Crystal record: AgBiF4 (R-3m)

AgBiF4 was modelled from NaSbF4 (R-3m; itself made from CaF2 by substitution) by replacing Sb by Bi, then replacing Na by Ag.

LDA: plane-wave DFT (VASP), gave the structure
G0W0@PBE: many-body GW (VASP), at the LDA geometry
PET-MAD-S 1.6+D3(BJ): machine-learned potential, relaxed for itself
r2SCAN+D3(BJ): meta-GGA DFT (GPAW), relaxed for itself

Computing times, on virtual CPUs of a shared server
Method | k-points | One run
LDA (VASP) | 7×7×7 | not given
r2SCAN+D3(BJ) (GPAW) | 7×7×7 | 3.1 min on 6 CPUs
HSE06@PBE (GPAW) | 4×4×4 | 5.3 min on 2 CPUs
G0W0@PBE (VASP) | 3×3×3 | not given
PET-MAD-S 1.6+D3(BJ) | n/a | under 1 s on 1 CPU
One run is the wall time to compute the 6-atom cell from scratch, at fixed geometry with those k-points, plus any analysis of its bands, orbitals and charges, which differs between methods.

The G0W0@PBE k-mesh misses a band edge, which was reached by a step of 0.17 eV along the LDA bands. Spin-orbit coupling is left out of the properties listed below, though the crystal holds Bi.

{"space_group": "R-3m (No. 166, hexagonal axes)", "abc_angstrom": [4.033, 4.033, 18.567], "angles": [90, 90, 120], "sites": [["F", "6c", 0, 0, 0.1388], ["F", "6c", 0, 0, 0.3801], ["Ag", "3a", 0, 0, 0], ["Bi", "3b", 0, 0, 0.5]]}

Ag has 8 F at 2.49 to 2.58 Å; Bi has 8 F at 2.23 to 2.39 Å.

Property | LDA | G0W0@PBE | PET-MAD-S 1.6+D3(BJ) | r2SCAN+D3(BJ)
Band gap (eV) | 2.12 | 4.72 | n/a | 2.79
Formation energy (eV/atom) | −2.054 | n/a | −2.105 | −2.065
Volume per atom (Å³) | 14.53 | n/a | 15.34 | 15.39
Mean static permittivity | 16.2 | n/a | n/a | n/a
Bulk modulus (GPa) | 84 | n/a | 72 | n/a
Harmonic-mean electron mass (m_e) | 0.801 | n/a | n/a | 0.755

In LDA the gap is nearly direct; the valence edge is mainly Ag d and F p.

At 0 K, LDA finds no imaginary vibration at the zone centre.